Relaxed structures: RhCo3

Shear strain was applied to RhCo3 between [001] and [010]. The strain is the decrease of the right angle between them, in hundredths of a radian. Indices refer to the conventional cell of the ordered crystal (Cmmm). On the cubic axes of the simpler crystal in which Co and Rh aren't told apart, [001] is of the type <110> and [010] is of the type <100>. Only the atoms relaxed in the strained cells.

RhCo3 (Cmmm), spin-polarized, relaxed in PBE (VASP):
{"group": "Cmmm", "cell": {"a": 5.17, "b": 14.188, "c": 2.592}, "sites": [["Co", "4f", 0.25, 0.25, 0.5], ["Co", "4h", 0.2281, 0.5, 0.5], ["Co", "4i", 0, 0.3725, 0], ["Rh", "4i", 0, 0.1227, 0]]}

RhCo3 (Cmmm), +1.5% shear strain between [001] and [010], spin-polarized, relaxed in PBE (VASP):
{"group": "C2/m", "cell": {"a": 14.188, "b": 5.17, "c": 2.592, "beta": 90.86}, "sites": [["Co", "4f", 0.25, 0.25, 0.5], ["Co", "4h", 0, 0.2719, 0.5], ["Co", "4i", 0.1275, 0.5, 0.0008], ["Rh", "4i", 0.1227, 0, 0.9994]]}

RhCo3 (Cmmm), +3% shear strain between [001] and [010], spin-polarized, relaxed in PBE (VASP):
{"group": "C2/m", "cell": {"a": 14.189, "b": 5.17, "c": 2.592, "beta": 91.72}, "sites": [["Co", "4f", 0.25, 0.25, 0.5], ["Co", "4h", 0, 0.272, 0.5], ["Co", "4i", 0.1275, 0.5, 0.0012], ["Rh", "4i", 0.1227, 0, 0.9988]]}

RhCo3 (Cmmm), +4.5% shear strain between [001] and [010], spin-polarized, relaxed in PBE (VASP):
{"group": "C2/m", "cell": {"a": 14.191, "b": 5.17, "c": 2.592, "beta": 92.58}, "sites": [["Co", "4f", 0.25, 0.25, 0.5], ["Co", "4h", 0, 0.2722, 0.5], ["Co", "4i", 0.1276, 0.5, 0.0018], ["Rh", "4i", 0.1226, 0, 0.9984]]}
